Relaxed structures: TiSi3O8

One point defect at a time was put into TiSi3O8: O vacancy (site 2 of 3); O vacancy (site 3 of 3). The perfect cell has 36 atoms. Its lattice was held, and the atoms relaxed.

A neutral O vacancy (site 2 of 3) in TiSi3O8 (C2/m), 36-atom cell, relaxed in PBE (Quantum ESPRESSO):
35
Lattice="-4.2881 2.7773 -4.3114 4.3514 2.7773 -4.3746 0.0317 -5.5545 -4.343" pbc="T T T"
Ti 0.089 0.008 -10.869
O 0.9 -1.469 -9.976
O 0.895 1.471 -9.961
Si 2.218 -1.384 -8.708
Si -2.072 -1.349 -8.683
Si -2.076 1.345 -8.666
Si 2.228 1.387 -8.681
O 1.406 -0.001 -7.957
O -2.92 -2.759 -7.944
O 1.393 -2.778 -7.829
O -2.928 -0.011 -7.778
O 1.39 2.789 -7.801
O -0.799 -1.455 -7.405
O 3.478 -1.298 -7.383
O -0.798 1.445 -7.4
O -0.839 4.074 -7.358
Si 0.041 -2.777 -6.55
Ti 0.093 -0.009 -6.462
Si 4.325 0.005 -6.521
Si 0.03 2.772 -6.52
O 0.931 -4.044 -5.685
O 0.932 -1.521 -5.675
O 0.911 1.505 -5.653
O -3.414 1.278 -5.615
O 3.012 0.028 -5.255
O -1.309 -2.775 -5.226
O -1.311 2.746 -5.238
O -1.312 -0.014 -5.062
O 3.02 2.792 -5.093
Si 2.192 1.394 -4.36
Si -2.118 1.386 -4.316
O 1.371 -0.017 -3.642
O -0.847 -1.473 -3.031
O -0.847 1.482 -3.04
Ti 0.069 0 -2.148

A neutral O vacancy (site 3 of 3) in TiSi3O8 (C2/m), 36-atom cell, relaxed in PBE (Quantum ESPRESSO):
35
Lattice="-4.2881 2.7773 -4.3114 4.3514 2.7773 -4.3746 0.0317 -5.5545 -4.343" pbc="T T T"
Ti 0.043 0.003 -10.882
O 0.97 -1.45 -9.989
O 0.987 1.462 -9.99
O -1.274 -0.007 -9.396
Si -2.118 -1.38 -8.665
Si 2.191 -1.438 -8.679
Si -2.092 1.374 -8.654
Si 2.128 1.478 -8.604
O -2.938 -2.762 -7.952
O 1.408 -0.004 -7.974
O 1.434 -2.786 -7.818
O -2.901 -0.007 -7.758
O 1.385 2.812 -7.77
O 3.531 -1.268 -7.462
O -0.809 1.496 -7.372
O -0.821 4.047 -7.393
O -0.825 -1.515 -7.323
Si 0.184 -2.786 -6.633
Si -4.243 -0.01 -6.5
Ti 0.012 -0.002 -6.472
Si 0.04 2.79 -6.497
O 0.875 -4.052 -5.643
O 0.878 -1.526 -5.632
O -3.402 1.274 -5.626
O 0.919 1.502 -5.65
O 3.024 -0.032 -5.283
O -1.297 2.804 -5.21
O 3.021 2.743 -5.105
O -1.311 0.035 -5.013
Si 2.23 1.333 -4.407
Si -2.144 1.434 -4.336
O 1.364 -0.006 -3.651
O -0.842 -1.525 -3.082
O -0.865 1.532 -2.99
Ti -0.017 -0.011 -2.205
